Relaxed structures: Ga4P3Sb

In Ga4P3Sb, every Sb atom was replaced by As or Bi. Each began in the structure of Ga4P3Sb, and the atoms and the lattice relaxed within its symmetry.

Ga4P3Bi (Amm2), relaxed in PBE (VASP):
{"group": "Amm2", "cell": {"a": 4.038, "b": 8.14, "c": 11.521}, "sites": [["Bi", "2b", 0.5, 0, 0.3739], ["Ga", "2a", 0, 0, 0.52], ["Ga", "2a", 0, 0, 0.9978], ["Ga", "4e", 0.5, 0.2324, 0.7422], ["P", "2b", 0.5, 0, 0.8731], ["P", "4d", 0, 0.2497, 0.6254]]}

Ga4P3As (Amm2), held on the lattice of Ga4P3Sb, relaxed in PBE (VASP):
{"group": "Amm2", "cell": {"a": 4.014, "b": 8.052, "c": 11.393}, "sites": [["As", "2b", 0.5, 0, 0.375], ["Ga", "2a", 0, 0, 0.505], ["Ga", "2a", 0, 0, 0.9997], ["Ga", "4e", 0.5, 0.2451, 0.7479], ["P", "2b", 0.5, 0, 0.8747], ["P", "4d", 0, 0.2497, 0.625]]}
